Sr2Zn2SiGe (P-6m2)

This crystal was derived from EuZnSi (P63/mmc) by making a 1 + 1 superlattice of Si and Ge (0001) planes, then replacing Eu by Sr.

Method
PBEsol: plane-wave DFT (VASP), gave the structure
PET-OMat-S: machine-learned potential, relaxed for itself

Computing times, on virtual CPUs of a shared Intel Xeon server
Method | k-points | One run
PBEsol (VASP) | 11×11×5 | 2.3 min on 1 CPU
PET-OMat-S | n/a | under 1 s on 1 CPU
One run is the wall time to compute the 6-atom cell from scratch, at fixed geometry with those k-points, plus any analysis of its bands, orbitals and charges, which differs between methods.

The density of states is a broadened average over interpolated bands, and can be 20% or more from the value at the Fermi level itself.

Properties
Property | Method and value
Formation energy (eV/atom) | PBEsol gives −0.499, PET-OMat-S gives −0.482
Volume per atom (Å³) | PBEsol gives 23.50, PET-OMat-S gives 24.75
Bulk modulus (GPa) | PET-OMat-S gives 45
Density of states at E_F (states/eV per atom) | PBEsol gives 0.25

It has no band gap in PBEsol, and the states at the Fermi level are mainly Zn p and Sr d.

Stability
At 0 K, PET-OMat-S finds no imaginary vibration in a supercell of 24 atoms.

Structure
data_Sr2Zn2SiGe
_symmetry_space_group_name_H-M 'P-6m2'
_symmetry_Int_Tables_number 187
_cell_length_a 4.276
_cell_length_b 4.276
_cell_length_c 8.907
_cell_angle_alpha 90
_cell_angle_beta 90
_cell_angle_gamma 120
loop_
_atom_site_label
_atom_site_fract_x
_atom_site_fract_y
_atom_site_fract_z
Ge1 0.6667 0.3333 0.5
Si1 0.3333 0.6667 0
Zn1 0.6667 0.3333 0
Zn2 0.3333 0.6667 0.5
Sr1 0 0 0.2482